Relaxed structures: Hf3Ta2WN6

In Hf3Ta2WN6, every W atom was replaced by Ti, Cr or Sb. Each began in the structure of Hf3Ta2WN6, and the atoms and the lattice relaxed within its symmetry.

Hf3Ta2WN6 (P3m1), relaxed in PBEsol (VASP):
{"group": "P3m1", "cell": {"a": 2.996, "c": 16.614}, "sites": [["Hf", "1a", 0, 0, 0.5841], ["Hf", "1c", "2/3", "1/3", 0.0844], ["Hf", "1c", "2/3", "1/3", 0.7474], ["N", "1b", "1/3", "2/3", 0.1701], ["N", "1b", "1/3", "2/3", 0.3334], ["N", "1b", "1/3", "2/3", 0.4965], ["N", "1b", "1/3", "2/3", 0.6663], ["N", "1b", "1/3", "2/3", 0.839], ["N", "1b", "1/3", "2/3", 0.995], ["Ta", "1a", 0, 0, 0.2499], ["Ta", "1c", "2/3", "1/3", 0.4171], ["W", "1a", 0, 0, 0.9167]]}

Hf3Ta2WN6 (P3m1), relaxed in SOGGA (VASP):
{"group": "P3m1", "cell": {"a": 2.991, "c": 16.557}, "sites": [["Hf", "1a", 0, 0, 0.5841], ["Hf", "1c", "2/3", "1/3", 0.0844], ["Hf", "1c", "2/3", "1/3", 0.7475], ["N", "1b", "1/3", "2/3", 0.17], ["N", "1b", "1/3", "2/3", 0.3334], ["N", "1b", "1/3", "2/3", 0.4964], ["N", "1b", "1/3", "2/3", 0.6664], ["N", "1b", "1/3", "2/3", 0.8391], ["N", "1b", "1/3", "2/3", 0.995], ["Ta", "1a", 0, 0, 0.2499], ["Ta", "1c", "2/3", "1/3", 0.417], ["W", "1a", 0, 0, 0.9168]]}

Hf3Ta2TiN6 (P3m1), relaxed in SOGGA (VASP):
{"group": "P3m1", "cell": {"a": 3.024, "c": 16.109}, "sites": [["Hf", "1a", 0, 0, 0.5881], ["Hf", "1c", "2/3", "1/3", 0.0764], ["Hf", "1c", "2/3", "1/3", 0.7542], ["N", "1b", "1/3", "2/3", 0.1655], ["N", "1b", "1/3", "2/3", 0.3319], ["N", "1b", "1/3", "2/3", 0.4987], ["N", "1b", "1/3", "2/3", 0.6701], ["N", "1b", "1/3", "2/3", 0.8387], ["N", "1b", "1/3", "2/3", 0.9947], ["Ta", "1a", 0, 0, 0.2465], ["Ta", "1c", "2/3", "1/3", 0.4174], ["Ti", "1a", 0, 0, 0.9178]]}

Hf3Ta2TiN6 (P3m1), relaxed in r2SCAN (VASP):
{"group": "P3m1", "cell": {"a": 3.042, "c": 16.293}, "sites": [["Hf", "1a", 0, 0, 0.5888], ["Hf", "1c", "2/3", "1/3", 0.0759], ["Hf", "1c", "2/3", "1/3", 0.7538], ["N", "1b", "1/3", "2/3", 0.165], ["N", "1b", "1/3", "2/3", 0.3319], ["N", "1b", "1/3", "2/3", 0.4995], ["N", "1b", "1/3", "2/3", 0.6703], ["N", "1b", "1/3", "2/3", 0.8379], ["N", "1b", "1/3", "2/3", 0.995], ["Ta", "1a", 0, 0, 0.2463], ["Ta", "1c", "2/3", "1/3", 0.4178], ["Ti", "1a", 0, 0, 0.9178]]}

Hf3Ta2CrN6 (P3m1), spin-polarized, unstable to distortion according to a learned potential, relaxed in SOGGA (VASP):
{"group": "P3m1", "cell": {"a": 3.014, "c": 16.02}, "sites": [["Cr", "1a", 0, 0, 0.9175], ["Hf", "1a", 0, 0, 0.5894], ["Hf", "1c", "2/3", "1/3", 0.0732], ["Hf", "1c", "2/3", "1/3", 0.7579], ["N", "1b", "1/3", "2/3", 0.1636], ["N", "1b", "1/3", "2/3", 0.3309], ["N", "1b", "1/3", "2/3", 0.499], ["N", "1b", "1/3", "2/3", 0.6723], ["N", "1b", "1/3", "2/3", 0.8416], ["N", "1b", "1/3", "2/3", 0.9924], ["Ta", "1a", 0, 0, 0.245], ["Ta", "1c", "2/3", "1/3", 0.4171]]}

Hf3Ta2SbN6 (P3m1), unstable to distortion according to a learned potential, relaxed in SOGGA (VASP):
{"group": "P3m1", "cell": {"a": 3.061, "c": 17.356}, "sites": [["Hf", "1a", 0, 0, 0.5761], ["Hf", "1c", "2/3", "1/3", 0.1003], ["Hf", "1c", "2/3", "1/3", 0.7289], ["N", "1b", "1/3", "2/3", 0.0372], ["N", "1b", "1/3", "2/3", 0.1876], ["N", "1b", "1/3", "2/3", 0.3393], ["N", "1b", "1/3", "2/3", 0.4929], ["N", "1b", "1/3", "2/3", 0.6506], ["N", "1b", "1/3", "2/3", 0.8032], ["Sb", "1a", 0, 0, 0.9058], ["Ta", "1a", 0, 0, 0.26], ["Ta", "1c", "2/3", "1/3", 0.418]]}

Hf3Ta2SbN6 (P3m1), unstable to distortion according to a learned potential, relaxed in r2SCAN (VASP):
{"group": "P3m1", "cell": {"a": 3.082, "c": 17.7}, "sites": [["Hf", "1a", 0, 0, 0.5754], ["Hf", "1c", "2/3", "1/3", 0.1015], ["Hf", "1c", "2/3", "1/3", 0.7264], ["N", "1b", "1/3", "2/3", 0.0422], ["N", "1b", "1/3", "2/3", 0.1898], ["N", "1b", "1/3", "2/3", 0.341], ["N", "1b", "1/3", "2/3", 0.4937], ["N", "1b", "1/3", "2/3", 0.649], ["N", "1b", "1/3", "2/3", 0.7997], ["Sb", "1a", 0, 0, 0.9008], ["Ta", "1a", 0, 0, 0.2615], ["Ta", "1c", "2/3", "1/3", 0.4189]]}

Hf3Ta2SbN6 (P3m1), held on the lattice of Hf3Ta2WN6, relaxed in PBEsol (VASP):
{"group": "P3m1", "cell": {"a": 2.996, "c": 16.614}, "sites": [["Hf", "1a", 0, 0, 0.5784], ["Hf", "1c", "2/3", "1/3", 0.0964], ["Hf", "1c", "2/3", "1/3", 0.7339], ["N", "1b", "1/3", "2/3", 0.0269], ["N", "1b", "1/3", "2/3", 0.1819], ["N", "1b", "1/3", "2/3", 0.337], ["N", "1b", "1/3", "2/3", 0.4941], ["N", "1b", "1/3", "2/3", 0.6547], ["N", "1b", "1/3", "2/3", 0.8109], ["Sb", "1a", 0, 0, 0.9118], ["Ta", "1a", 0, 0, 0.2568], ["Ta", "1c", "2/3", "1/3", 0.4174]]}

Hf3Ta2SbN6 (P3m1), held on the lattice of Hf3Ta2WN6, relaxed in SOGGA (VASP):
{"group": "P3m1", "cell": {"a": 2.991, "c": 16.558}, "sites": [["Hf", "1a", 0, 0, 0.5785], ["Hf", "1c", "2/3", "1/3", 0.0963], ["Hf", "1c", "2/3", "1/3", 0.7342], ["N", "1b", "1/3", "2/3", 0.0257], ["N", "1b", "1/3", "2/3", 0.1815], ["N", "1b", "1/3", "2/3", 0.3369], ["N", "1b", "1/3", "2/3", 0.4941], ["N", "1b", "1/3", "2/3", 0.6549], ["N", "1b", "1/3", "2/3", 0.8116], ["Sb", "1a", 0, 0, 0.9124], ["Ta", "1a", 0, 0, 0.2566], ["Ta", "1c", "2/3", "1/3", 0.4173]]}

Hf3Ta2SbN6 (P3m1), held on the lattice of Hf3Ta2WN6, relaxed in r2SCAN (VASP):
{"group": "P3m1", "cell": {"a": 3.006, "c": 16.79}, "sites": [["Hf", "1a", 0, 0, 0.5786], ["Hf", "1c", "2/3", "1/3", 0.0962], ["Hf", "1c", "2/3", "1/3", 0.7327], ["N", "1b", "1/3", "2/3", 0.0301], ["N", "1b", "1/3", "2/3", 0.1826], ["N", "1b", "1/3", "2/3", 0.3375], ["N", "1b", "1/3", "2/3", 0.4946], ["N", "1b", "1/3", "2/3", 0.6542], ["N", "1b", "1/3", "2/3", 0.8094], ["Sb", "1a", 0, 0, 0.909], ["Ta", "1a", 0, 0, 0.2572], ["Ta", "1c", "2/3", "1/3", 0.4179]]}
